Relaxed structures: MgGeNSb

In MgGeNSb, every Sb atom was replaced by P, As or Bi. Each began in the structure of MgGeNSb, and the atoms and the lattice relaxed within its symmetry.

MgGeNP (P3m1), relaxed in PBEsol:
{"group": "P3m1", "cell": {"a": 3.557, "c": 6.105}, "sites": [["Ge", "1a", 0, 0, 0.4335], ["Mg", "1c", "2/3", "1/3", 0.0548], ["N", "1a", 0, 0, 0.1367], ["P", "1c", "2/3", "1/3", 0.615]]}

MgGeNAs (P3m1), held on the lattice of MgGeNSb, relaxed in PBEsol:
{"group": "P3m1", "cell": {"a": 3.789, "c": 6.587}, "sites": [["As", "1c", "2/3", "1/3", 0.6008], ["Ge", "1a", 0, 0, 0.4208], ["Mg", "1c", "2/3", "1/3", 0.0773], ["N", "1a", 0, 0, 0.1411]]}
